Relaxed structures: NiCuAl

Films of NiCuAl with (110) faces were cut to different thicknesses. Each has the bulk's composition, and bare surfaces. The in-plane lattice was held at the bulk's, and all atoms relaxed.

The (110) surface of NiCuAl (I4mm), 6.2 Å film, relaxed in PBEsol:
9
Lattice="4.6089 -0.0231 0 -1.829 3.6994 0 0 0 17.1092" pbc="T T F"
Al 3.658 1.808 6.409
Cu 1.23 0.608 6.487
Ni 1.591 3.089 6.598
Ni 2.491 1.232 8.555
Cu 0.303 2.451 8.555
Al 2.757 3.665 8.555
Ni 1.591 3.089 10.512
Cu 1.23 0.608 10.622
Al 3.658 1.808 10.701

The (110) surface of NiCuAl (I4mm), 8.2 Å film, relaxed in PBEsol:
12
Lattice="4.6089 -0.0231 0 -1.829 3.6994 0 0 0 19.1638" pbc="T T F"
Al 3.657 1.808 6.383
Cu 1.222 0.604 6.477
Ni 1.594 3.09 6.61
Ni 2.493 1.233 8.533
Cu 0.32 2.46 8.557
Al 2.747 3.66 8.568
Cu 1.235 0.61 10.606
Al 3.662 1.81 10.595
Ni 1.579 3.082 10.631
Ni 2.509 1.24 12.554
Cu 0.308 2.454 12.687
Al 2.742 3.658 12.781

The (110) surface of NiCuAl (I4mm), 10.3 Å film, relaxed in PBEsol:
15
Lattice="4.6089 -0.0231 0 -1.829 3.6994 0 0 0 21.2184" pbc="T T F"
Al 3.655 1.807 6.387
Cu 1.225 0.606 6.481
Ni 1.583 3.084 6.608
Ni 2.499 1.235 8.541
Cu 0.313 2.457 8.557
Al 2.755 3.664 8.558
Cu 1.252 0.619 10.609
Al 3.65 1.805 10.609
Ni 1.58 3.083 10.609
Ni 2.499 1.235 12.678
Cu 0.313 2.457 12.662
Al 2.755 3.664 12.661
Ni 1.583 3.084 14.61
Cu 1.225 0.606 14.738
Al 3.655 1.807 14.832

The (110) surface of NiCuAl (I4mm), 12.3 Å film, relaxed in PBEsol:
18
Lattice="4.6089 -0.0231 0 -1.829 3.6994 0 0 0 23.273" pbc="T T F"
Al 3.657 1.808 6.388
Cu 1.224 0.605 6.483
Ni 1.585 3.085 6.6
Ni 2.496 1.234 8.534
Cu 0.313 2.457 8.554
Al 2.751 3.662 8.555
Cu 1.243 0.615 10.605
Al 3.654 1.807 10.601
Ni 1.584 3.085 10.61
Ni 2.499 1.236 12.663
Cu 0.328 2.464 12.668
Al 2.74 3.656 12.672
Cu 1.228 0.607 14.719
Al 3.665 1.812 14.718
Ni 1.582 3.084 14.739
Ni 2.499 1.236 16.673
Cu 0.309 2.455 16.79
Al 2.743 3.658 16.885
